Relaxed structures: CePtSi

Hydrostatic pressure was applied to CePtSi. The atoms and the lattice relaxed at each pressure.

CePtSi (I41md), relaxed in r2SCAN (VASP):
{"group": "I4_1md", "cell": {"a": 4.119, "c": 14.656}, "sites": [["Ce", "4a", 0, 0, 0.7512], ["Pt", "4a", 0, 0, 0.3355], ["Si", "4a", 0, 0, 0.1698]]}

CePtSi (I41md), relaxed in rVV10+SOC (our DFT code):
{"group": "I4_1md", "cell": {"a": 4.157, "c": 14.854}, "sites": [["Ce", "4a", 0, 0, 0.7514], ["Pt", "4a", 0, 0, 0.3352], ["Si", "4a", 0, 0, 0.17]]}

CePtSi (I41md), relaxed in OFR2 (VASP):
{"group": "I4_1md", "cell": {"a": 4.085, "c": 14.637}, "sites": [["Ce", "4a", 0, 0, 0.7515], ["Pt", "4a", 0, 0, 0.335], ["Si", "4a", 0, 0, 0.17]]}

CePtSi (I41md), relaxed in r2SCAN+rVV10 (VASP):
{"group": "I4_1md", "cell": {"a": 4.101, "c": 14.649}, "sites": [["Ce", "4a", 0, 0, 0.7513], ["Pt", "4a", 0, 0, 0.3353], ["Si", "4a", 0, 0, 0.1699]]}

CePtSi (I41md), relaxed in HSE06 (our DFT code):
{"group": "I4_1md", "cell": {"a": 4.069, "c": 14.626}, "sites": [["Ce", "4a", 0, 0, 0.7515], ["Pt", "4a", 0, 0, 0.3352], ["Si", "4a", 0, 0, 0.1699]]}

CePtSi (I41md), at 1.5 GPa, relaxed in r2SCAN (VASP):
{"group": "I4_1md", "cell": {"a": 4.099, "c": 14.628}, "sites": [["Ce", "4a", 0, 0, 0.7512], ["Pt", "4a", 0, 0, 0.3353], ["Si", "4a", 0, 0, 0.1699]]}

CePtSi (I41md), at 1.5 GPa, relaxed in PBEsol (VASP):
{"group": "I4_1md", "cell": {"a": 4.049, "c": 14.612}, "sites": [["Ce", "4a", 0, 0, 0.7516], ["Pt", "4a", 0, 0, 0.3347], ["Si", "4a", 0, 0, 0.1703]]}

CePtSi (I41md), at 1.5 GPa, relaxed in rVV10+SOC (our DFT code):
{"group": "I4_1md", "cell": {"a": 4.135, "c": 14.819}, "sites": [["Ce", "4a", 0, 0, 0.7514], ["Pt", "4a", 0, 0, 0.335], ["Si", "4a", 0, 0, 0.17]]}

CePtSi (I41md), at 1.5 GPa, relaxed in OFR2 (VASP):
{"group": "I4_1md", "cell": {"a": 4.066, "c": 14.61}, "sites": [["Ce", "4a", 0, 0, 0.7515], ["Pt", "4a", 0, 0, 0.3349], ["Si", "4a", 0, 0, 0.1701]]}

CePtSi (I41md), at 1.5 GPa, relaxed in HSE06 (our DFT code):
{"group": "I4_1md", "cell": {"a": 4.051, "c": 14.602}, "sites": [["Ce", "4a", 0, 0, 0.7515], ["Pt", "4a", 0, 0, 0.3351], ["Si", "4a", 0, 0, 0.17]]}

CePtSi (I41md), at 3 GPa, relaxed in r2SCAN (VASP):
{"group": "I4_1md", "cell": {"a": 4.08, "c": 14.601}, "sites": [["Ce", "4a", 0, 0, 0.7513], ["Pt", "4a", 0, 0, 0.3352], ["Si", "4a", 0, 0, 0.17]]}

CePtSi (I41md), at 3 GPa, relaxed in PBEsol (VASP):
{"group": "I4_1md", "cell": {"a": 4.03, "c": 14.586}, "sites": [["Ce", "4a", 0, 0, 0.7516], ["Pt", "4a", 0, 0, 0.3346], ["Si", "4a", 0, 0, 0.1703]]}

CePtSi (I41md), at 3 GPa, relaxed in rVV10+SOC (our DFT code):
{"group": "I4_1md", "cell": {"a": 4.114, "c": 14.785}, "sites": [["Ce", "4a", 0, 0, 0.7515], ["Pt", "4a", 0, 0, 0.3349], ["Si", "4a", 0, 0, 0.1701]]}

CePtSi (I41md), at 3 GPa, relaxed in OFR2 (VASP):
{"group": "I4_1md", "cell": {"a": 4.048, "c": 14.585}, "sites": [["Ce", "4a", 0, 0, 0.7516], ["Pt", "4a", 0, 0, 0.3347], ["Si", "4a", 0, 0, 0.1701]]}

CePtSi (I41md), at 3 GPa, relaxed in HSE06 (our DFT code):
{"group": "I4_1md", "cell": {"a": 4.035, "c": 14.568}, "sites": [["Ce", "4a", 0, 0, 0.7514], ["Pt", "4a", 0, 0, 0.335], ["Si", "4a", 0, 0, 0.17]]}

CePtSi (I41md), at 4.5 GPa, relaxed in r2SCAN (VASP):
{"group": "I4_1md", "cell": {"a": 4.062, "c": 14.576}, "sites": [["Ce", "4a", 0, 0, 0.7514], ["Pt", "4a", 0, 0, 0.3351], ["Si", "4a", 0, 0, 0.1701]]}

CePtSi (I41md), at 4.5 GPa, relaxed in PBEsol (VASP):
{"group": "I4_1md", "cell": {"a": 4.013, "c": 14.562}, "sites": [["Ce", "4a", 0, 0, 0.7517], ["Pt", "4a", 0, 0, 0.3344], ["Si", "4a", 0, 0, 0.1704]]}

CePtSi (I41md), at 4.5 GPa, relaxed in rVV10+SOC (our DFT code):
{"group": "I4_1md", "cell": {"a": 4.095, "c": 14.753}, "sites": [["Ce", "4a", 0, 0, 0.7515], ["Pt", "4a", 0, 0, 0.3348], ["Si", "4a", 0, 0, 0.1702]]}

CePtSi (I41md), at 4.5 GPa, relaxed in OFR2 (VASP):
{"group": "I4_1md", "cell": {"a": 4.03, "c": 14.56}, "sites": [["Ce", "4a", 0, 0, 0.7517], ["Pt", "4a", 0, 0, 0.3346], ["Si", "4a", 0, 0, 0.1702]]}

CePtSi (I41md), at 4.5 GPa, relaxed in r2SCAN+rVV10 (VASP):
{"group": "I4_1md", "cell": {"a": 4.047, "c": 14.571}, "sites": [["Ce", "4a", 0, 0, 0.7515], ["Pt", "4a", 0, 0, 0.3349], ["Si", "4a", 0, 0, 0.1701]]}

CePtSi (I41md), at 4.5 GPa, relaxed in HSE06 (our DFT code):
{"group": "I4_1md", "cell": {"a": 4.02, "c": 14.54}, "sites": [["Ce", "4a", 0, 0, 0.7514], ["Pt", "4a", 0, 0, 0.335], ["Si", "4a", 0, 0, 0.1701]]}
